Relaxed structures: WZrSeTe3

In WZrSeTe3, one Zr atom in 4 was replaced by Nb or Sb. All runs used one cell of 24 atoms, in which the atoms and the lattice relaxed.

WZrSeTe3 (P3m1), relaxed in rev-vdW-DF2 (Quantum ESPRESSO):
{"group": "P3m1", "cell": {"a": 3.668, "c": 13.756}, "sites": [["Se", "1b", "1/3", "2/3", 0.6186], ["Te", "1a", 0, 0, 0.1252], ["Te", "1a", 0, 0, 0.3835], ["Te", "1b", "1/3", "2/3", 0.8818], ["W", "1b", "1/3", "2/3", 0.2543], ["Zr", "1a", 0, 0, 0.7366]]}

Nb substituting for Zr in WZrSeTe3 (P3m1), 1 in 4, relaxed in rev-vdW-DF2 (Quantum ESPRESSO):
{"group": "P3m1", "cell": {"a": 7.257, "c": 13.826}, "sites": [["Nb", "1a", 0, 0, 0.2569], ["Se", "1c", "2/3", "1/3", 0.3866], ["Se", "3d", 0.1607, 0.3214, 0.3796], ["Te", "1a", 0, 0, 0.6153], ["Te", "1a", 0, 0, 0.8748], ["Te", "1c", "2/3", "1/3", 0.1169], ["Te", "3d", 0.0001, 0.5, 0.8746], ["Te", "3d", 0.0003, 0.5002, 0.6154], ["Te", "3d", 0.1648, 0.3296, 0.1204], ["W", "1c", "2/3", "1/3", 0.7449], ["W", "3d", 0.1666, 0.3331, 0.745], ["Zr", "3d", 0.5016, 0.0033, 0.2665]]}

Sb substituting for Zr in WZrSeTe3 (P3m1), 1 in 4, relaxed in rev-vdW-DF2 (Quantum ESPRESSO):
{"group": "P3m1", "cell": {"a": 7.328, "c": 13.955}, "sites": [["Sb", "1a", 0, 0, 0.2617], ["Se", "1c", "2/3", "1/3", 0.383], ["Se", "3d", 0.1773, 0.3547, 0.3868], ["Te", "1a", 0, 0, 0.6166], ["Te", "1a", 0, 0, 0.8717], ["Te", "1c", "2/3", "1/3", 0.1214], ["Te", "3d", 0.1799, 0.3598, 0.1145], ["Te", "3d", 0.5002, 0.0004, 0.8716], ["Te", "3d", 0.5003, 0.0006, 0.6167], ["W", "1c", "2/3", "1/3", 0.7443], ["W", "3d", 0.1667, 0.3333, 0.744], ["Zr", "3d", 0.5002, 0.0004, 0.2669]]}
